Relaxed structures: Sr2Sc2O5

Biaxial strain was applied to Sr2Sc2O5 in the (100) plane. Positive strain is tensile. Indices refer to the conventional cell of the ordered crystal (P4/mmm). The atoms and the rest of the lattice relaxed, so that the only stress is the imposed one.

Sr2Sc2O5 (P4/mmm), unstable to distortion according to a learned potential, relaxed in LDA (VASP):
{"group": "P4/mmm", "cell": {"a": 4.021, "c": 7.697}, "sites": [["O", "1c", 0.5, 0.5, 0], ["O", "4i", 0, 0.5, 0.2928], ["Sc", "2h", 0.5, 0.5, 0.2512], ["Sr", "1a", 0, 0, 0], ["Sr", "1b", 0, 0, 0.5]]}

Sr2Sc2O5 (P4/mmm), -0.75% biaxial strain in the (100) plane, relaxed in HSE06 (our DFT code):
{"group": "Pmmm", "cell": {"a": 4.032, "b": 4.1, "c": 7.793}, "sites": [["O", "1f", 0.5, 0.5, 0], ["O", "2r", 0, 0.5, 0.296], ["O", "2s", 0.5, 0, 0.2861], ["Sc", "2t", 0.5, 0.5, 0.2496], ["Sr", "1a", 0, 0, 0], ["Sr", "1c", 0, 0, 0.5]]}

Sr2Sc2O5 (P4/mmm), -0.75% biaxial strain in the (100) plane, relaxed in PBEsol (Quantum ESPRESSO):
{"group": "Pmmm", "cell": {"a": 4.016, "b": 4.084, "c": 7.71}, "sites": [["O", "1f", 0.5, 0.5, 0], ["O", "2r", 0, 0.5, 0.2973], ["O", "2s", 0.5, 0, 0.2871], ["Sc", "2t", 0.5, 0.5, 0.2512], ["Sr", "1a", 0, 0, 0], ["Sr", "1c", 0, 0, 0.5]]}

Sr2Sc2O5 (P4/mmm), -0.75% biaxial strain in the (100) plane, relaxed in r2SCAN (our DFT code):
{"group": "Pmmm", "cell": {"a": 4.041, "b": 4.109, "c": 7.773}, "sites": [["O", "1f", 0.5, 0.5, 0], ["O", "2r", 0, 0.5, 0.2961], ["O", "2s", 0.5, 0, 0.2863], ["Sc", "2t", 0.5, 0.5, 0.2504], ["Sr", "1a", 0, 0, 0], ["Sr", "1c", 0, 0, 0.5]]}

Sr2Sc2O5 (P4/mmm), -1.5% biaxial strain in the (100) plane, relaxed in HSE06 (our DFT code):
{"group": "Pmmm", "cell": {"a": 4.001, "b": 4.133, "c": 7.734}, "sites": [["O", "1f", 0.5, 0.5, 0], ["O", "2r", 0, 0.5, 0.3001], ["O", "2s", 0.5, 0, 0.282], ["Sc", "2t", 0.5, 0.5, 0.2504], ["Sr", "1a", 0, 0, 0], ["Sr", "1c", 0, 0, 0.5]]}

Sr2Sc2O5 (P4/mmm), -1.5% biaxial strain in the (100) plane, relaxed in PBEsol (Quantum ESPRESSO):
{"group": "Pmmm", "cell": {"a": 3.986, "b": 4.119, "c": 7.651}, "sites": [["O", "1f", 0.5, 0.5, 0], ["O", "2r", 0, 0.5, 0.3016], ["O", "2s", 0.5, 0, 0.2825], ["Sc", "2t", 0.5, 0.5, 0.252], ["Sr", "1a", 0, 0, 0], ["Sr", "1c", 0, 0, 0.5]]}

Sr2Sc2O5 (P4/mmm), -1.5% biaxial strain in the (100) plane, relaxed in r2SCAN (our DFT code):
{"group": "Pmmm", "cell": {"a": 4.01, "b": 4.142, "c": 7.715}, "sites": [["O", "1f", 0.5, 0.5, 0], ["O", "2r", 0, 0.5, 0.3002], ["O", "2s", 0.5, 0, 0.2822], ["Sc", "2t", 0.5, 0.5, 0.2512], ["Sr", "1a", 0, 0, 0], ["Sr", "1c", 0, 0, 0.5]]}

Sr2Sc2O5 (P4/mmm), -2.25% biaxial strain in the (100) plane, relaxed in HSE06 (our DFT code):
{"group": "Pmmm", "cell": {"a": 3.971, "b": 4.163, "c": 7.675}, "sites": [["O", "1f", 0.5, 0.5, 0], ["O", "2r", 0, 0.5, 0.3037], ["O", "2s", 0.5, 0, 0.2787], ["Sc", "2t", 0.5, 0.5, 0.2512], ["Sr", "1a", 0, 0, 0], ["Sr", "1c", 0, 0, 0.5]]}

Sr2Sc2O5 (P4/mmm), -2.25% biaxial strain in the (100) plane, relaxed in PBEsol (Quantum ESPRESSO):
{"group": "Pmmm", "cell": {"a": 3.955, "b": 4.149, "c": 7.593}, "sites": [["O", "1f", 0.5, 0.5, 0], ["O", "2r", 0, 0.5, 0.3052], ["O", "2s", 0.5, 0, 0.279], ["Sc", "2t", 0.5, 0.5, 0.2528], ["Sr", "1a", 0, 0, 0], ["Sr", "1c", 0, 0, 0.5]]}

Sr2Sc2O5 (P4/mmm), -2.25% biaxial strain in the (100) plane, relaxed in r2SCAN (our DFT code):
{"group": "Pmmm", "cell": {"a": 3.98, "b": 4.172, "c": 7.656}, "sites": [["O", "1f", 0.5, 0.5, 0], ["O", "2r", 0, 0.5, 0.3037], ["O", "2s", 0.5, 0, 0.2789], ["Sc", "2t", 0.5, 0.5, 0.252], ["Sr", "1a", 0, 0, 0], ["Sr", "1c", 0, 0, 0.5]]}

Sr2Sc2O5 (P4/mmm), -2.25% biaxial strain in the (100) plane, relaxed in LDA (VASP):
{"group": "Pmmm", "cell": {"a": 3.931, "b": 4.122, "c": 7.524}, "sites": [["O", "1f", 0.5, 0.5, 0], ["O", "2r", 0, 0.5, 0.3058], ["O", "2s", 0.5, 0, 0.2793], ["Sc", "2t", 0.5, 0.5, 0.2538], ["Sr", "1a", 0, 0, 0], ["Sr", "1c", 0, 0, 0.5]]}

Sr2Sc2O5 (P4/mmm), -2.25% biaxial strain in the (100) plane, other dimensions held, relaxed in HSE06 (our DFT code):
{"group": "Pmmm", "cell": {"a": 3.971, "b": 4.062, "c": 7.675}, "sites": [["O", "1f", 0.5, 0.5, 0], ["O", "2r", 0, 0.5, 0.2994], ["O", "2s", 0.5, 0, 0.2853], ["Sc", "2t", 0.5, 0.5, 0.2515], ["Sr", "1a", 0, 0, 0], ["Sr", "1c", 0, 0, 0.5]]}

Sr2Sc2O5 (P4/mmm), -2.25% biaxial strain in the (100) plane, other dimensions held, relaxed in PBEsol (Quantum ESPRESSO):
{"group": "Pmmm", "cell": {"a": 3.955, "b": 4.046, "c": 7.593}, "sites": [["O", "1f", 0.5, 0.5, 0], ["O", "2r", 0, 0.5, 0.3005], ["O", "2s", 0.5, 0, 0.2862], ["Sc", "2t", 0.5, 0.5, 0.253], ["Sr", "1a", 0, 0, 0], ["Sr", "1c", 0, 0, 0.5]]}

Sr2Sc2O5 (P4/mmm), -2.25% biaxial strain in the (100) plane, other dimensions held, relaxed in r2SCAN (our DFT code):
{"group": "Pmmm", "cell": {"a": 3.98, "b": 4.072, "c": 7.656}, "sites": [["O", "1f", 0.5, 0.5, 0], ["O", "2r", 0, 0.5, 0.2994], ["O", "2s", 0.5, 0, 0.2855], ["Sc", "2t", 0.5, 0.5, 0.2522], ["Sr", "1a", 0, 0, 0], ["Sr", "1c", 0, 0, 0.5]]}
